Relaxed structures: RbAgI2

Films of RbAgI2 with (100) faces were cut to different thicknesses. Each has the bulk's composition, and bare surfaces. Indices refer to the conventional cell of the ordered crystal (I-4m2). The in-plane lattice was held at the bulk's, and all atoms relaxed.

The (100) surface of RbAgI2 (I-4m2), 4.5 Å film, relaxed in HSE06:
8
Lattice="4.574 0 0 0 15.3576 0 0 0 15.2465" pbc="T T F"
I 2.287 12.863 5.015
Rb 0 15.319 5.973
I 2.287 2.734 6.652
Ag 2.287 11.318 7.227
Ag 0 3.639 8.019
I 0 10.413 8.594
Rb 2.287 7.64 9.273
I 0 5.184 10.231

The (100) surface of RbAgI2 (I-4m2), 4.5 Å film, relaxed in PBEsol:
8
Lattice="4.4928 0 0 0 14.7877 0 0 0 15.2465" pbc="T T F"
I 2.246 12.339 5.099
Rb 0 14.667 6.308
I 2.246 2.726 6.536
Ag 2.246 10.935 7.35
Ag 0 3.541 7.897
I 0 10.12 8.71
Rb 2.246 7.273 8.939
I 0 4.945 10.148

The (100) surface of RbAgI2 (I-4m2), 4.5 Å film, relaxed in r2SCAN:
8
Lattice="4.5464 0 0 0 15.2458 0 0 0 15.2465" pbc="T T F"
I 2.273 12.758 5.059
Rb 0 15.148 6.225
I 2.273 2.754 6.573
Ag 2.273 11.266 7.292
Ag 0 3.643 7.954
I 0 10.376 8.673
Rb 2.273 7.526 9.022
I 0 5.136 10.188

The (100) surface of RbAgI2 (I-4m2), 6.7 Å film, relaxed in HSE06 (doubtful: the cell's symmetry or starting geometry may have kept it from a lower structure):
12
Lattice="4.574 0 0 0 15.3576 0 0 0 17.4929" pbc="T T F"
Rb 2.287 9.001 6.246
I 2.287 12.58 6.155
I 2.287 1.951 6.471
Ag 0 3.333 7.252
I 0 5.685 8.746
I 0 9.711 8.746
Ag 2.287 11.902 8.746
Rb 0 14.959 8.746
Ag 0 3.333 10.241
I 2.287 1.951 11.022
Rb 2.287 9.001 11.247
I 2.287 12.58 11.338

The (100) surface of RbAgI2 (I-4m2), 6.7 Å film, relaxed in PBEsol (doubtful: the cell's symmetry or starting geometry may have kept it from a lower structure):
12
Lattice="4.4928 0 0 0 14.7877 0 0 0 17.4929" pbc="T T F"
I 2.246 12.129 6.184
Rb 2.246 8.525 6.346
I 2.246 1.921 6.51
Ag 0 3.224 7.334
I 0 5.596 8.746
I 0 9.45 8.746
Ag 2.246 11.446 8.746
Rb 0 14.335 8.746
Ag 0 3.224 10.159
I 2.246 1.921 10.983
Rb 2.246 8.525 11.147
I 2.246 12.129 11.309

The (100) surface of RbAgI2 (I-4m2), 6.7 Å film, relaxed in r2SCAN (doubtful: the cell's symmetry or starting geometry may have kept it from a lower structure):
12
Lattice="4.5464 0 0 0 15.2458 0 0 0 17.4929" pbc="T T F"
I 2.273 12.507 6.151
Rb 2.273 8.867 6.278
I 2.273 1.938 6.497
Ag 0 3.301 7.322
I 0 5.713 8.746
I 0 9.709 8.746
Ag 2.273 11.847 8.746
Rb 0 14.791 8.746
Ag 0 3.301 10.171
I 2.273 1.938 10.995
Rb 2.273 8.867 11.215
I 2.273 12.507 11.342

The (100) surface of RbAgI2 (I-4m2), 9.0 Å film, relaxed in HSE06:
16
Lattice="4.574 0 0 0 15.3576 0 0 0 19.7394" pbc="T T F"
I 2.287 2.168 5.046
Ag 0 3.538 5.875
Rb 0 15.221 7.127
I 2.287 12.38 7.396
I 0 5.795 7.477
Rb 2.287 8.689 7.633
I 2.287 2.004 9.429
Ag 0 3.957 9.634
Ag 2.287 11.635 10.105
I 0 9.683 10.311
Rb 0 1.01 12.106
I 0 4.701 12.343
I 2.287 13.473 12.263
Rb 2.287 7.543 12.612
Ag 2.287 11.217 13.865
I 0 9.847 14.693

The (100) surface of RbAgI2 (I-4m2), 9.0 Å film, relaxed in PBEsol:
16
Lattice="4.4928 0 0 0 14.7877 0 0 0 19.7394" pbc="T T F"
I 2.246 2.119 5.255
Ag 0 3.329 6.255
Rb 0 14.635 7.22
I 0 5.709 7.542
I 2.246 11.935 7.634
Rb 2.246 8.44 7.65
I 2.246 1.901 9.391
Ag 0 3.688 9.432
I 0 9.294 10.348
Ag 2.246 11.082 10.308
Rb 0 1.046 12.089
I 0 4.542 12.105
I 2.246 13.103 12.198
Rb 2.246 7.241 12.519
Ag 2.246 10.723 13.484
I 0 9.513 14.484

The (100) surface of RbAgI2 (I-4m2), 9.0 Å film, relaxed in r2SCAN:
16
Lattice="4.5464 0 0 0 15.2458 0 0 0 19.7394" pbc="T T F"
I 2.273 2.165 5.188
Ag 0 3.445 6.191
Rb 0 15.09 7.18
I 0 5.864 7.513
I 2.273 12.301 7.538
Rb 2.273 8.696 7.604
I 2.273 1.955 9.408
Ag 0 3.844 9.48
I 0 9.578 10.331
Ag 2.273 11.467 10.259
Rb 0 1.074 12.135
I 0 4.678 12.202
I 2.273 13.486 12.227
Rb 2.273 7.468 12.56
Ag 2.273 11.068 13.548
I 0 9.788 14.551
